Relaxed structures: Ti3Pt

The amount of Y in Ti3Pt was varied, by putting it in place of one Pt atom in cells of 32 and 16 atoms. In each cell the atoms and the lattice relaxed.

Ti3Pt (Pm-3n), relaxed in SG4 (VASP):
{"group": "Pm-3n", "cell": {"a": 4.982}, "sites": [["Pt", "2a", 0, 0, 0], ["Ti", "6c", 0, 0.5, 0.25]]}

Ti3Pt (Pm-3n), relaxed in AM05 (Quantum ESPRESSO):
{"group": "Pm-3n", "cell": {"a": 4.981}, "sites": [["Pt", "2a", 0, 0, 0], ["Ti", "6c", 0, 0.5, 0.25]]}

Y substituting for Pt in Ti3Pt (Pm-3n), 12.5% Y, relaxed in r2SCAN (VASP):
{"group": "Im-3", "cell": {"a": 10.153}, "sites": [["Pt", "6b", 0, 0, 0.5], ["Pt", "8c", 0.25, 0.25, 0.25], ["Ti", "24g", 0, 0.1298, 0.264], ["Ti", "24g", 0, 0.3745, 0.2504], ["Y", "2a", 0, 0, 0]]}

Y substituting for Pt in Ti3Pt (Pm-3n), 12.5% Y, relaxed in PBEsol (VASP):
{"group": "Im-3", "cell": {"a": 10.044}, "sites": [["Pt", "6b", 0, 0, 0.5], ["Pt", "8c", 0.25, 0.25, 0.25], ["Ti", "24g", 0, 0.1299, 0.2624], ["Ti", "24g", 0, 0.3748, 0.2506], ["Y", "2a", 0, 0, 0]]}

Y substituting for Pt in Ti3Pt (Pm-3n), 12.5% Y, relaxed in SG4 (VASP):
{"group": "Im-3", "cell": {"a": 10.057}, "sites": [["Pt", "6b", 0, 0, 0.5], ["Pt", "8c", 0.25, 0.25, 0.25], ["Ti", "24g", 0, 0.1296, 0.2628], ["Ti", "24g", 0, 0.3748, 0.2506], ["Y", "2a", 0, 0, 0]]}

Y substituting for Pt in Ti3Pt (Pm-3n), 25% Y, relaxed in r2SCAN (VASP):
{"group": "Fm-3", "cell": {"a": 10.261}, "sites": [["Pt", "4b", 0, 0, 0.5], ["Pt", "8c", 0.25, 0.25, 0.25], ["Ti", "48h", 0, 0.2375, 0.3708], ["Y", "4a", 0, 0, 0]]}

Y substituting for Pt in Ti3Pt (Pm-3n), 25% Y, relaxed in PBEsol (VASP):
{"group": "Fm-3", "cell": {"a": 10.15}, "sites": [["Pt", "4b", 0, 0, 0.5], ["Pt", "8c", 0.25, 0.25, 0.25], ["Ti", "48h", 0, 0.2381, 0.371], ["Y", "4a", 0, 0, 0]]}

Y substituting for Pt in Ti3Pt (Pm-3n), 25% Y, relaxed in SG4 (VASP):
{"group": "Fm-3", "cell": {"a": 10.166}, "sites": [["Pt", "4b", 0, 0, 0.5], ["Pt", "8c", 0.25, 0.25, 0.25], ["Ti", "48h", 0, 0.2378, 0.371], ["Y", "4a", 0, 0, 0]]}

Y substituting for Pt in Ti3Pt (Pm-3n), 25% Y, relaxed in AM05 (Quantum ESPRESSO):
{"group": "Fm-3", "cell": {"a": 10.166}, "sites": [["Pt", "4b", 0, 0, 0.5], ["Pt", "8c", 0.25, 0.25, 0.25], ["Ti", "48h", 0, 0.2377, 0.3709], ["Y", "4a", 0, 0, 0]]}

Y substituting for Pt in Ti3Pt (Pm-3n), 25% Y, relaxed in SCAN (GPAW):
{"group": "Fm-3", "cell": {"a": 10.201}, "sites": [["Pt", "4b", 0, 0, 0.5], ["Pt", "8c", 0.25, 0.25, 0.25], ["Ti", "48h", 0, 0.2378, 0.3707], ["Y", "4a", 0, 0, 0]]}
